Relaxed structures from a DFT study of F on O's site in Y2O3 (Ia-3)

They can include metastable forms and reference structures, such as a clean host or a free molecule. Learned potentials proposed many of the starting structures, and made any amorphous part.

A periodic cell (FO47Y32, charge +1), relaxed in r2SCAN:
80
Lattice="0 0 -10.6087 0 10.6087 0 10.6087 0 0" pbc="T T T"
Y 7.941 2.303 -10.603
Y 0.004 5.322 -10.594
Y 2.661 8.282 -10.595
Y 5.312 10.602 -10.607
O 3.806 1.373 -9.577
O 6.798 3.927 -9.572
O 1.496 6.683 -9.56
O 9.12 9.233 -9.575
O 9.568 1.488 -9.236
O 1.045 3.804 -9.234
O 6.348 6.793 -9.235
O 4.259 9.114 -9.232
O 6.681 1.042 -9.125
O 3.924 4.258 -9.127
O 9.232 6.35 -9.116
O 1.376 9.571 -9.116
Y 5.312 2.663 -8.321
Y 0.002 7.946 -8.314
Y 2.314 5.303 -7.958
Y 7.617 5.302 -7.96
Y 2.996 10.601 -7.968
Y 8.286 10.604 -7.979
Y 0.001 2.65 -7.61
Y 5.305 7.95 -7.618
O 1.391 1.044 -6.75
O 9.234 4.25 -6.794
O 3.925 6.349 -6.795
O 6.68 9.564 -6.796
O 4.279 1.503 -6.701
O 6.351 3.806 -6.687
O 1.044 6.802 -6.683
O 9.555 9.097 -6.695
O 6.798 6.678 -6.353
O 3.81 9.235 -6.355
O 9.122 1.353 -6.348
O 1.503 3.921 -6.349
Y 2.744 2.336 -5.39
Y 10.569 10.516 -5.393
Y 7.955 2.987 -5.307
Y 0.002 5.31 -5.309
Y 5.314 5.311 -5.309
Y 2.658 7.619 -5.308
Y 7.933 8.284 -5.304
Y 5.304 10.594 -5.307
O 6.778 1.375 -4.267
O 3.818 3.93 -4.277
O 9.113 6.677 -4.261
O 1.496 9.278 -4.258
F 1.013 1.53 -3.949
O 9.598 3.78 -3.92
O 4.262 6.798 -3.928
O 6.345 9.114 -3.929
O 3.866 1.063 -3.836
O 6.694 4.253 -3.816
O 1.377 6.365 -3.815
O 9.236 9.575 -3.833
Y 5.301 2.655 -2.999
Y -0.001 7.957 -2.995
Y 7.607 0.005 -2.66
Y 2.995 5.312 -2.659
Y 8.297 5.313 -2.657
Y 2.363 10.546 -2.608
Y 5.315 7.942 -2.31
Y 10.55 2.718 -2.228
O 9.227 1.054 -1.496
O 1.368 4.273 -1.488
O 6.689 6.344 -1.501
O 3.931 9.555 -1.496
O 6.341 1.488 -1.383
O 4.254 3.815 -1.389
O 9.566 6.801 -1.381
O 1.061 9.105 -1.373
O 1.491 1.38 -1.121
O 3.814 6.681 -1.05
O 6.8 9.23 -1.053
O 9.117 3.931 -1.033
Y 2.657 2.994 -0.01
Y 5.306 5.305 -0.007
Y 7.954 7.612 -0.001
Y 0 10.605 -0.006

A periodic cell (FO47Y32, charge -1), relaxed in r2SCAN:
80
Lattice="0 0 -10.6087 0 10.6087 0 10.6087 0 0" pbc="T T T"
Y 10.593 5.32 -10.568
Y 2.651 8.28 -10.601
O 3.807 1.38 -9.576
O 6.811 3.921 -9.597
O 9.11 9.236 -9.586
O 1.479 6.702 -9.547
O 9.556 1.491 -9.246
O 1.03 3.799 -9.226
O 6.338 6.789 -9.248
O 4.255 9.13 -9.236
O 6.681 1.04 -9.149
O 3.932 4.263 -9.135
O 9.216 6.374 -9.097
O 1.365 9.591 -9.1
Y 5.306 2.659 -8.312
Y 0.005 7.941 -8.298
Y 2.316 5.311 -7.968
Y 7.635 5.286 -7.968
Y 8.271 10.602 -7.992
Y 2.989 0.031 -7.94
Y 0.004 2.64 -7.623
Y 5.3 7.955 -7.637
O 9.251 4.218 -6.791
O 3.942 6.357 -6.818
O 6.67 9.562 -6.811
O 1.363 1.034 -6.726
O 4.278 1.508 -6.694
O 6.374 3.812 -6.715
O 1.063 6.791 -6.671
O 9.52 9.067 -6.716
O 1.529 3.906 -6.459
O 9.107 1.327 -6.36
O 6.82 6.684 -6.395
O 3.802 9.234 -6.366
Y 10.561 10.472 -5.416
Y 5.274 0.008 -5.325
Y 7.95 2.976 -5.318
Y 5.348 5.319 -5.325
Y 2.658 7.614 -5.307
Y 7.933 8.257 -5.302
Y 2.599 2.42 -5.227
Y 0.111 5.181 -5.196
O 3.983 3.895 -4.399
O 6.777 1.357 -4.279
O 1.497 9.259 -4.274
O 9.12 6.657 -4.245
O 4.262 6.768 -3.951
F 0.829 1.276 -3.9
O 9.469 3.758 -3.909
O 6.325 9.092 -3.941
O 9.215 9.544 -3.853
O 3.857 1.026 -3.828
O 6.695 4.262 -3.819
O 1.389 6.447 -3.796
Y 5.304 2.646 -3.032
Y 10.598 7.951 -2.993
Y 2.912 5.147 -2.781
Y 8.288 5.299 -2.66
Y 7.614 10.601 -2.67
Y 2.336 10.559 -2.613
Y 0.112 2.821 -2.329
Y 5.27 7.911 -2.322
O 9.235 1.028 -1.525
O 6.676 6.346 -1.509
O 3.917 9.558 -1.497
O 6.347 1.481 -1.403
O 4.268 3.795 -1.417
O 9.551 6.814 -1.366
O 1.045 9.113 -1.372
O 1.399 4.377 -1.327
O 1.5 1.396 -1.089
O 6.778 9.224 -1.057
O 9.146 3.944 -1.045
O 3.805 6.687 -1.025
Y 5.3 0.005 -0.014
Y 10.597 0.021 -0.033
Y 7.976 2.308 -0.048
Y 2.655 3.017 -0.007
Y 5.282 5.303 -0.04
Y 7.941 7.617 -0.009

A periodic cell (FO47Y32, atomic moments summing to 0.6 μB), relaxed in r2SCAN:
80
Lattice="0 0 -10.6087 0 10.6087 0 10.6087 0 0" pbc="T T T"
Y 5.311 0.015 -10.594
Y 7.925 2.304 -10.581
Y 0.017 5.318 -10.576
Y 2.659 8.281 -10.594
O 3.787 1.386 -9.582
O 6.782 3.932 -9.572
O 1.513 6.668 -9.553
O 9.126 9.236 -9.573
O 9.562 1.487 -9.231
O 1.043 3.789 -9.22
O 3.911 4.318 -9.239
O 6.359 6.803 -9.244
O 4.267 9.116 -9.24
O 6.668 1.048 -9.108
O 9.237 6.35 -9.11
O 1.378 9.568 -9.117
Y 5.22 2.73 -8.265
Y 0.024 7.931 -8.312
Y 8.28 0.002 -7.972
Y 7.614 5.296 -7.959
Y 3.015 10.588 -7.964
Y 2.365 5.213 -7.889
Y 10.6 2.651 -7.597
Y 5.308 7.948 -7.622
O 1.415 1.053 -6.767
O 9.222 4.259 -6.789
O 3.914 6.408 -6.814
O 6.697 9.541 -6.794
O 4.364 1.356 -6.73
O 6.416 3.786 -6.696
O 1.04 6.787 -6.676
O 9.576 9.097 -6.693
O 6.786 6.663 -6.357
O 9.131 1.351 -6.337
O 1.38 3.914 -6.284
O 3.81 9.214 -6.344
Y 2.842 2.43 -5.519
Y 5.236 5.231 -5.382
Y 10.598 10.533 -5.39
Y 7.951 2.981 -5.301
Y 10.584 5.319 -5.3
Y 2.655 7.611 -5.31
Y 7.939 8.275 -5.307
Y 5.31 10.569 -5.298
O 6.787 1.361 -4.255
O 1.501 9.275 -4.259
O 3.792 3.93 -4.196
O 9.097 6.688 -4.24
F 0.992 1.536 -3.951
O 3.874 1.068 -3.866
O 9.576 3.786 -3.905
O 4.256 6.792 -3.942
O 6.368 9.093 -3.919
O 6.676 4.247 -3.824
O 1.365 6.37 -3.802
O 9.247 9.587 -3.833
Y 5.293 2.652 -3.001
Y 10.605 7.964 -2.987
Y 7.612 -0.001 -2.653
Y 8.284 5.309 -2.658
Y 2.994 5.325 -2.65
Y 2.363 10.577 -2.637
Y 5.314 7.942 -2.32
Y 10.552 2.713 -2.233
O 9.226 1.052 -1.489
O 1.362 4.278 -1.488
O 6.697 6.361 -1.513
O 3.931 9.573 -1.507
O 6.341 1.493 -1.379
O 4.262 3.815 -1.397
O 9.575 6.798 -1.373
O 1.061 9.116 -1.376
O 1.49 1.388 -1.13
O 3.822 6.701 -1.056
O 9.113 3.927 -1.024
O 6.798 9.236 -1.04
Y 0.008 0.004 -0.001
Y 2.656 3.009 -0.019
Y 5.313 5.312 -0.027
Y 7.962 7.617 -0.002

A periodic cell (FO47Y32, atomic moments summing to 0.5 μB), relaxed in r2SCAN:
80
Lattice="0 0 -10.6087 0 10.6087 0 10.6087 0 0" pbc="T T T"
Y 7.95 2.29 -10.595
Y 2.67 8.283 -10.6
Y 0.014 10.595 -10.6
O 3.8 1.372 -9.596
O 6.803 3.926 -9.573
O 1.493 6.68 -9.579
O 9.133 9.218 -9.568
O 9.588 1.488 -9.234
O 1.052 3.803 -9.249
O 6.354 6.79 -9.241
O 4.272 9.119 -9.241
O 6.68 1.038 -9.132
O 3.925 4.26 -9.137
O 9.24 6.337 -9.116
O 1.39 9.557 -9.103
Y 5.32 2.664 -8.325
Y 0 7.952 -8.301
Y 2.318 5.313 -7.974
Y 2.99 10.607 -7.969
Y 8.291 10.597 -7.984
Y 7.625 5.282 -7.95
Y 0.006 2.653 -7.62
Y 5.309 7.946 -7.627
O 9.251 4.252 -6.786
O 3.933 6.344 -6.798
O 6.675 9.555 -6.815
O 1.38 1.056 -6.732
O 4.276 1.496 -6.724
O 6.362 3.789 -6.68
O 1.067 6.824 -6.696
O 9.56 9.131 -6.673
O 9.096 1.375 -6.444
O 1.523 3.938 -6.366
O 6.809 6.675 -6.363
O 3.802 9.23 -6.374
Y 2.756 2.35 -5.404
Y 10.481 0.023 -5.283
Y 0.018 5.332 -5.325
Y 5.343 5.301 -5.313
Y 2.662 7.636 -5.309
Y 7.947 8.287 -5.308
Y 5.297 10.589 -5.322
Y 8.04 2.935 -5.228
O 6.691 1.387 -4.316
O 3.831 3.942 -4.285
O 9.124 6.682 -4.281
O 1.481 9.301 -4.256
F 1.157 1.592 -3.941
O 9.651 3.905 -3.917
O 4.279 6.809 -3.936
O 6.349 9.13 -3.943
O 3.874 1.057 -3.848
O 6.713 4.252 -3.806
O 1.4 6.377 -3.829
O 9.22 9.474 -3.803
Y 5.302 2.655 -3.015
Y 0.012 7.952 -2.995
Y 7.677 0.083 -2.731
Y 2.998 5.314 -2.663
Y 8.319 5.322 -2.669
Y 2.367 10.553 -2.622
Y 10.47 2.625 -2.301
Y 5.342 7.961 -2.319
O 1.36 4.255 -1.526
O 6.696 6.349 -1.503
O 3.943 9.559 -1.503
O 9.214 0.997 -1.38
O 6.349 1.506 -1.402
O 4.254 3.817 -1.397
O 9.577 6.793 -1.381
O 1.076 9.097 -1.369
O 1.478 1.372 -1.135
O 9.107 3.905 -1.052
O 3.826 6.684 -1.051
O 6.823 9.243 -1.062
Y 2.643 2.993 -0.04
Y 0.008 5.296 -0.013
Y 5.316 5.299 -0.016
Y 7.964 7.617 -0.01
Y 5.334 10.605 -0.021

A periodic cell (FO47Y32, charge -1), relaxed in r2SCAN:
80
Lattice="0 0 -10.6087 0 10.6087 0 10.6087 0 0" pbc="T T T"
Y 7.941 2.284 -10.6
Y 2.664 8.283 -10.603
Y 0.007 10.6 -10.59
O 3.779 1.373 -9.608
O 6.794 3.925 -9.577
O 1.486 6.683 -9.581
O 9.132 9.214 -9.561
O 1.049 3.807 -9.252
O 9.588 1.496 -9.232
O 3.914 4.265 -9.155
O 6.346 6.783 -9.24
O 4.262 9.121 -9.245
O 6.668 1.041 -9.136
O 9.236 6.332 -9.108
O 1.383 9.553 -9.1
Y 5.306 2.666 -8.329
Y 10.599 7.958 -8.292
Y 2.973 0.004 -7.971
Y 2.318 5.316 -7.981
Y 8.283 10.602 -7.983
Y 7.619 5.266 -7.937
Y 10.606 2.657 -7.626
Y 5.302 7.949 -7.636
O 9.254 4.257 -6.781
O 3.927 6.352 -6.805
O 6.658 9.557 -6.825
O 1.375 1.08 -6.737
O 4.259 1.492 -6.737
O 6.312 3.811 -6.705
O 1.069 6.832 -6.702
O 9.532 9.133 -6.674
O 9.086 1.383 -6.477
O 1.523 3.952 -6.374
O 6.801 6.678 -6.37
O 3.788 9.235 -6.385
Y 2.755 2.364 -5.411
Y 10.457 0.059 -5.253
Y 0.01 5.347 -5.328
Y 5.345 5.297 -5.319
Y 2.654 7.65 -5.312
Y 7.939 8.288 -5.31
Y 5.282 10.593 -5.324
Y 8.088 2.902 -5.169
O 6.635 1.407 -4.359
O 3.825 3.952 -4.287
O 9.115 6.689 -4.289
O 1.478 9.314 -4.241
O 6.339 9.141 -3.957
F 1.202 1.615 -3.94
O 9.687 3.967 -3.9
O 4.276 6.827 -3.942
O 3.865 1.059 -3.849
O 6.715 4.266 -3.808
O 1.401 6.397 -3.838
O 9.207 9.442 -3.804
Y 5.302 2.661 -3.028
Y 0.003 7.956 -2.995
Y 7.708 0.142 -2.781
Y 2.991 5.325 -2.669
Y 8.323 5.322 -2.671
Y 2.364 10.564 -2.619
Y 10.408 2.575 -2.336
Y 5.354 7.979 -2.323
O 1.374 4.293 -1.518
O 6.695 6.352 -1.505
O 3.937 9.559 -1.507
O 6.334 1.511 -1.412
O 4.25 3.824 -1.406
O 9.574 6.794 -1.38
O 1.071 9.097 -1.364
O 9.187 0.958 -1.326
O 1.458 1.37 -1.14
O 3.828 6.693 -1.054
O 9.1 3.897 -1.05
O 6.804 9.226 -1.028
Y 2.622 2.997 -0.063
Y 0.005 5.286 -0.025
Y 5.314 5.301 -0.025
Y 7.959 7.617 -0.007
Y 5.334 10.605 -0.035

A periodic cell (FO47Y32, charge -1), relaxed in r2SCAN:
80
Lattice="0 0 -10.6087 0 10.6087 0 10.6087 0 0" pbc="T T T"
Y 10.596 5.328 -10.576
O 3.817 1.386 -9.58
O 6.812 3.929 -9.601
O 1.486 6.715 -9.57
O 9.114 9.237 -9.59
O 6.349 6.792 -9.26
O 4.259 9.13 -9.255
O 6.691 1.043 -9.16
O 9.568 1.499 -9.237
O 1.037 3.814 -9.226
O 3.941 4.273 -9.145
O 9.22 6.376 -9.107
O 1.374 9.593 -9.107
Y 5.321 2.661 -8.327
Y 0.01 7.947 -8.314
Y 3.005 0.02 -7.954
Y 2.331 5.335 -7.992
Y 7.642 5.286 -7.979
Y 8.278 10.603 -7.997
Y 5.31 7.957 -7.653
Y 0.02 2.639 -7.614
O 9.265 4.227 -6.794
O 3.957 6.354 -6.824
O 6.683 9.55 -6.823
O 1.4 1.053 -6.693
O 4.316 1.481 -6.716
O 6.382 3.81 -6.717
O 1.061 6.793 -6.684
O 9.527 9.064 -6.729
O 1.558 3.932 -6.466
O 9.116 1.328 -6.371
O 6.832 6.683 -6.41
O 3.813 9.224 -6.381
Y 10.571 10.468 -5.42
Y 2.7 2.478 -5.314
Y 7.962 2.971 -5.32
Y 5.376 5.338 -5.327
Y 2.667 7.607 -5.317
Y 7.946 8.256 -5.313
Y 5.293 10.599 -5.332
Y 0.104 5.186 -5.217
O 3.992 3.931 -4.387
O 6.789 1.357 -4.283
O 9.136 6.645 -4.268
O 1.518 9.249 -4.293
O 3.881 1.018 -3.868
O 9.478 3.773 -3.908
O 4.268 6.774 -3.95
O 6.338 9.089 -3.949
O 9.207 9.505 -3.862
O 6.704 4.256 -3.823
O 1.396 6.421 -3.808
F 0.483 1.066 -3.678
Y 5.304 2.639 -3.034
Y 0.001 7.955 -3.004
Y 2.929 5.161 -2.767
Y 8.299 5.303 -2.665
Y 7.637 10.603 -2.676
Y 2.322 0.009 -2.646
Y 0.116 2.809 -2.337
Y 5.277 7.934 -2.33
O 9.217 1.036 -1.491
O 6.679 6.356 -1.521
O 3.912 9.582 -1.518
O 6.348 1.488 -1.411
O 4.282 3.805 -1.417
O 9.558 6.819 -1.379
O 1.048 9.129 -1.391
O 1.401 4.384 -1.341
O 3.798 6.682 -1.059
O 6.783 9.231 -1.067
O 1.497 1.406 -1.05
O 9.15 3.946 -1.047
Y 5.303 0.014 -0.03
Y 10.598 0.026 -0.037
Y 7.981 2.308 -0.046
Y 2.659 3.02 -0.014
Y 5.292 5.311 -0.047
Y 7.948 7.624 -0.02
Y 2.651 8.298 -0.022

A periodic cell (FO95Y64, charge +1), relaxed in r2SCAN:
160
Lattice="-10.6087 -10.6087 0 -10.6087 0 -10.6087 0 -10.6087 -10.6087" pbc="T T T"
O -12.107 -11.987 -20.172
O -14.871 -14.422 -19.841
O -17.29 -16.955 -19.726
Y -13.605 -15.913 -18.564
Y -12.935 -10.61 -18.582
Y -15.918 -13.263 -18.223
Y -10.61 -7.959 -18.218
O -17.292 -14.872 -17.405
O -14.536 -11.656 -17.407
O -9.216 -9.565 -17.353
O -16.938 -19.713 -17.303
O -14.876 -17.404 -17.293
O -11.66 -12.119 -17.3
O -19.715 -17.301 -16.953
O -14.421 -14.534 -16.956
O -12.09 -9.253 -16.95
Y -10.645 -10.699 -15.996
Y -7.869 -8.272 -15.991
Y -13.265 -18.221 -15.913
Y -15.906 -15.903 -15.911
Y -10.611 -15.909 -15.912
Y -18.567 -13.604 -15.915
Y -13.284 -12.926 -15.906
O -14.441 -19.84 -14.867
O -17.405 -17.288 -14.88
O -12.104 -14.527 -14.864
O -9.11 -11.939 -14.867
O -14.421 -9.232 -14.874
F -9.598 -9.082 -14.555
O -11.656 -17.401 -14.535
O -16.958 -14.418 -14.532
O -14.87 -12.102 -14.533
O -11.617 -6.837 -14.53
O -14.54 -16.959 -14.414
O -19.842 -14.873 -14.421
O -9.23 -14.849 -14.418
O -11.976 -11.635 -14.435
O -6.745 -9.547 -14.441
Y -15.918 -18.561 -13.602
Y -10.613 -13.262 -13.6
Y -18.22 -15.902 -13.262
Y -12.92 -15.913 -13.258
Y -13.61 -10.606 -13.265
Y -2.999 -10.61 -13.26
Y -12.919 -5.296 -13.267
Y -8.248 -10.671 -13.215
Y -10.611 -18.563 -12.919
Y -15.914 -13.26 -12.913
Y -5.292 -13.277 -12.919
Y -10.662 -7.897 -12.835
O -11.994 -20.171 -12.101
O -9.232 -16.953 -12.102
O -14.537 -14.869 -12.1
O -17.293 -11.651 -12.101
O -6.675 -11.662 -12.103
O -11.984 -9.559 -12.106
O -9.239 -6.338 -12.097
O -11.649 -14.415 -11.987
O -20.179 -12.103 -11.984
O -9.547 -12.112 -11.982
O -14.868 -9.117 -11.989
O -4.271 -9.116 -11.987
O -6.354 -6.792 -11.992
O -11.654 -3.814 -11.987
O -12.104 -17.289 -11.65
O -17.411 -14.532 -11.651
O -6.791 -14.536 -11.653
O -14.418 -11.985 -11.654
O -3.813 -11.991 -11.653
O -9.114 -9.225 -11.732
O -12.1 -6.682 -11.644
Y -10.614 -21.214 -10.613
Y -7.959 -18.222 -10.612
Y -15.914 -15.909 -10.607
Y -10.612 -15.916 -10.607
Y -13.262 -13.605 -10.609
Y -18.565 -12.912 -10.612
Y -7.95 -12.937 -10.589
Y -15.915 -10.611 -10.613
Y -10.606 -10.617 -10.608
Y -5.295 -10.611 -10.599
Y -13.272 -8.313 -10.597
Y -2.655 -8.295 -10.612
Y -7.952 -7.61 -10.614
Y -10.603 -5.285 -10.594
Y -13.263 -2.997 -10.608
O -9.115 -14.539 -9.562
O -12.095 -11.985 -9.574
O -17.406 -9.231 -9.563
O -6.808 -9.234 -9.579
O -14.413 -6.684 -9.571
O -3.816 -6.682 -9.567
O -9.114 -3.921 -9.562
O -9.567 -17.411 -9.225
O -14.87 -14.42 -9.23
O -16.96 -12.1 -9.229
O -6.346 -12.104 -9.232
O -11.642 -9.12 -9.238
O -1.049 -9.115 -9.224
O -9.566 -6.8 -9.237
O -11.989 -14.87 -9.113
O -9.23 -11.653 -9.12
O -14.532 -9.568 -9.119
O -3.932 -9.565 -9.117
O -6.688 -6.35 -9.12
O -11.986 -4.26 -9.115
O -9.234 -1.033 -9.107
Y -10.611 -13.263 -8.3
Y -5.309 -7.954 -8.302
Y -15.902 -7.949 -8.318
Y -10.604 -2.659 -8.314
Y -8.299 -15.911 -7.96
Y -18.217 -10.617 -7.966
Y -12.914 -10.611 -7.956
Y -7.616 -10.608 -7.955
Y -8.299 -5.306 -7.952
Y -2.996 -5.308 -7.958
Y -10.61 -7.954 -7.611
Y -5.303 -2.656 -7.614
O -14.538 -11.65 -6.795
O -9.234 -9.565 -6.798
O -1.375 -6.36 -6.795
O -11.989 -6.344 -6.795
O -6.685 -4.258 -6.794
O -9.569 -14.427 -6.683
O -11.655 -12.105 -6.685
O -6.351 -9.115 -6.687
O -4.258 -6.804 -6.683
O -9.566 -3.798 -6.68
O -6.8 -11.988 -6.35
O -3.811 -3.928 -6.35
O -12.108 -9.23 -6.348
O -9.118 -6.677 -6.347
O -6.799 -1.373 -6.348
Y -10.605 -15.912 -5.307
Y -13.26 -12.92 -5.308
Y -10.61 -10.609 -5.304
Y -5.311 -10.608 -5.307
Y -7.959 -8.3 -5.303
Y -2.654 -7.621 -5.306
Y -5.303 -5.307 -5.307
Y -7.951 -2.994 -5.305
Y -5.298 -0.013 -5.304
O -9.119 -11.989 -4.26
O -6.796 -6.68 -4.262
O -1.495 -3.939 -4.265
O -9.569 -9.116 -3.926
O -6.346 -3.81 -3.928
O -4.268 -1.493 -3.928
O -11.993 -11.657 -3.812
O -6.684 -9.565 -3.812
O -3.912 -6.352 -3.817
Y -10.61 -13.26 -2.996
Y -5.306 -7.956 -2.998
Y -8.303 -10.607 -2.653
Y -7.614 -5.304 -2.653
O -3.92 -4.269 -1.499
O -6.348 -6.798 -1.38
O -9.12 -9.23 -1.042
Y -5.305 -5.307 -0.003

A periodic cell (FO95Y64, charge -1), relaxed in r2SCAN:
160
Lattice="-10.6087 -10.6087 0 -10.6087 0 -10.6087 0 -10.6087 -10.6087" pbc="T T T"
O -12.109 -11.988 -20.181
O -14.88 -14.432 -19.849
O -17.282 -16.968 -19.736
Y -13.601 -15.928 -18.577
Y -12.945 -10.621 -18.583
Y -15.918 -13.271 -18.231
Y -10.604 -7.974 -18.226
O -17.27 -14.874 -17.42
O -14.548 -11.657 -17.406
O -16.939 -19.721 -17.29
O -14.835 -17.411 -17.308
O -11.697 -12.158 -17.316
O -9.239 -9.582 -17.324
O -19.683 -17.326 -17.073
O -14.394 -14.533 -16.992
O -12.105 -9.287 -16.956
Y -10.65 -10.749 -16.015
Y -15.929 -21.211 -15.926
Y -13.257 -18.232 -15.914
Y -15.868 -15.9 -15.918
Y -18.565 -13.613 -15.91
Y -13.297 -12.943 -15.905
Y -15.925 -10.625 -15.907
Y -8.002 -8.188 -15.826
Y -10.494 -5.442 -15.795
O -17.225 -17.328 -14.986
O -14.426 -19.855 -14.87
O -12.108 -14.546 -14.866
O -9.112 -11.994 -14.863
O -14.435 -9.254 -14.87
O -16.954 -14.453 -14.551
O -11.637 -17.416 -14.536
O -14.887 -12.124 -14.533
F -9.769 -9.349 -14.491
O -11.765 -6.858 -14.503
O -14.49 -16.969 -14.416
O -9.233 -14.871 -14.412
O -19.822 -14.785 -14.397
O -11.995 -11.682 -14.445
O -6.741 -9.588 -14.429
Y -15.91 -18.575 -13.622
Y -10.617 -13.273 -13.596
Y -18.307 -16.072 -13.374
Y -12.911 -15.924 -13.255
Y -13.596 -10.619 -13.257
Y -3 -10.626 -13.265
Y -12.932 -5.315 -13.261
Y -8.262 -10.663 -13.211
Y -10.607 -18.576 -12.915
Y -15.948 -13.305 -12.916
Y -5.297 -13.28 -12.917
Y -10.496 -7.794 -12.931
O -11.99 -20.184 -12.105
O -9.231 -16.963 -12.109
O -14.532 -14.883 -12.101
O -17.295 -11.661 -12.1
O -6.682 -11.673 -12.094
O -11.975 -9.584 -12.116
O -11.648 -14.426 -11.981
O -20.176 -12.105 -11.973
O -9.554 -12.12 -11.98
O -14.867 -9.127 -11.992
O -4.259 -9.134 -11.99
O -6.338 -6.821 -12.003
O -11.666 -3.809 -11.964
O -9.207 -6.248 -11.917
O -12.101 -17.304 -11.651
O -14.425 -12.002 -11.652
O -9.106 -9.224 -11.687
O -17.418 -14.548 -11.64
O -6.8 -14.546 -11.649
O -3.821 -11.996 -11.648
O -12.071 -6.671 -11.64
Y -7.953 -18.233 -10.611
Y -10.609 -15.928 -10.604
Y -13.265 -13.614 -10.603
Y -18.557 -12.937 -10.608
Y -7.96 -12.939 -10.587
Y -15.911 -10.622 -10.608
Y -10.62 -10.602 -10.628
Y -5.307 -10.609 -10.608
Y -13.234 -8.316 -10.636
Y -2.658 -8.306 -10.613
Y -7.953 -7.602 -10.602
Y -15.91 -5.324 -10.611
Y -10.622 -5.294 -10.557
Y -5.329 -5.304 -10.63
Y -13.267 -3 -10.608
Y -10.607 -0.007 -10.608
O -9.123 -14.546 -9.573
O -12.097 -12 -9.561
O -17.406 -9.238 -9.563
O -6.8 -9.241 -9.562
O -14.406 -6.694 -9.587
O -3.811 -6.693 -9.562
O -9.118 -3.915 -9.526
O -9.573 -17.431 -9.261
O -14.865 -14.433 -9.225
O -16.959 -12.101 -9.219
O -6.346 -12.108 -9.234
O -11.643 -9.126 -9.23
O -1.057 -9.129 -9.231
O -9.567 -6.805 -9.181
O -11.983 -14.887 -9.111
O -9.232 -11.667 -9.111
O -14.524 -9.576 -9.125
O -3.936 -9.576 -9.121
O -6.685 -6.354 -9.109
O -12.002 -4.238 -9.087
O -9.238 -1.026 -9.093
Y -10.604 -13.289 -8.275
Y -15.905 -7.969 -8.295
Y -5.307 -7.958 -8.301
Y -10.605 -2.66 -8.31
Y -8.288 -15.917 -7.966
Y -12.916 -10.622 -7.957
Y -7.619 -10.618 -7.955
Y -18.218 -10.591 -7.928
Y -8.302 -5.311 -7.945
Y -2.976 -5.326 -7.941
Y -10.609 -7.968 -7.601
Y -5.302 -2.663 -7.613
O -14.532 -11.671 -6.795
O -9.231 -9.575 -6.793
O -11.979 -6.352 -6.796
O -1.363 -6.404 -6.777
O -6.685 -4.268 -6.789
O -9.543 -14.457 -6.67
O -11.649 -12.116 -6.676
O -6.35 -9.122 -6.682
O -4.271 -6.807 -6.684
O -9.57 -3.803 -6.668
O -6.801 -11.992 -6.356
O -12.104 -9.245 -6.344
O -9.114 -6.686 -6.328
O -3.811 -3.945 -6.342
O -6.801 -1.388 -6.345
Y -13.246 -12.952 -5.297
Y -10.61 -10.623 -5.299
Y -7.96 -8.313 -5.299
Y -2.664 -7.643 -5.305
Y -10.611 -5.31 -5.301
Y -5.305 -5.32 -5.304
Y -7.949 -3.006 -5.3
O -9.11 -11.971 -4.264
O -6.808 -6.694 -4.261
O -1.478 -3.961 -4.234
O -9.571 -9.122 -3.923
O -6.349 -3.822 -3.921
O -4.263 -1.509 -3.927
O -11.992 -11.661 -3.813
O -6.692 -9.576 -3.809
O -3.959 -6.356 -3.807
Y -10.61 -13.272 -2.985
Y -5.309 -7.972 -2.997
Y -7.614 -5.316 -2.651
Y -8.304 -10.621 -2.647
O -3.934 -4.268 -1.495
O -6.349 -6.809 -1.384
O -9.118 -9.237 -1.042
